Crystal record: CdMgZnS3 (Pm)

This crystal was modelled from CdZn2S3 (R3m; itself made from ZnS by substitution) by replacing 50% of the Zn by Mg in an ordered pattern.

VASP relaxed the cell in PBEsol, with PBE PAW potentials (Mg, S, Zn, Cd), a 450 eV cutoff, Gaussian smearing of 0.02 eV. That geometry also served for the hybrid HSE06 (VASP). A copy was also relaxed with the machine-learned potential PET-OMAD-S.

Computing times, on virtual CPUs of a shared Intel Xeon server
Method | k-points | One run
PBEsol (VASP) | 6×4×3 | not given
r2SCAN (GPAW) | 6×4×3 | 10 min on 8 CPUs
HSE06 (VASP) | 4×2×2 | not given
B3PW91 (VASP) | 4×2×2 | not given
PET-OMAD-S | n/a | under 1 s on 1 CPU
One run is the wall time to compute the 12-atom cell from scratch, at fixed geometry with those k-points, plus any analysis of its bands, orbitals and charges, which differs between methods.

The formation energy's elemental references include the S8 molecule.

Monoclinic, Pm (No. 6), with a = 6.897 Å, b = 3.965 Å, c = 9.980 Å, β = 103.3°
S 1a (0.080, 0, 0.267), 1b (0.598, 1/2, 0.258), 1b (0.014, 1/2, 0.578), 1a (0.539, 0, 0.590), 1a (0.299, 0, 0.908), 1b (0.803, 1/2, 0.899)
Mg 1a (0.217, 0, 0.657), 1a (0.450, 0, 0.338)
Zn 1b (0.721, 1/2, 0.660), 1b (0.943, 1/2, 0.339)
Cd 1a (0.998, 0, 0.007), 1b (0.505, 1/2, 0.999)

At 0 K, PET-OMAD-S finds no imaginary vibration in a supercell of 48 atoms. Its PBEsol energy of mixing from CdZn2S3 and CdMg2S3 in the R3m structure is +5 meV/atom.

Band gap (eV): PBEsol gives 1.79, HSE06 gives 3.03
Formation energy (eV/atom): PBEsol gives −0.932, PET-OMAD-S gives −0.945
Volume per atom (Å³): PBEsol gives 22.13, PET-OMAD-S gives 22.12
Bulk modulus (GPa): PET-OMAD-S gives 63
Harmonic-mean electron mass (m_e): PBEsol gives 0.184
Harmonic-mean hole mass (m_e): PBEsol gives 0.51

In PBEsol the gap is direct in this ordered cell; the valence edge is mainly S p; the conduction edge is mainly S s, Zn s and Cd s.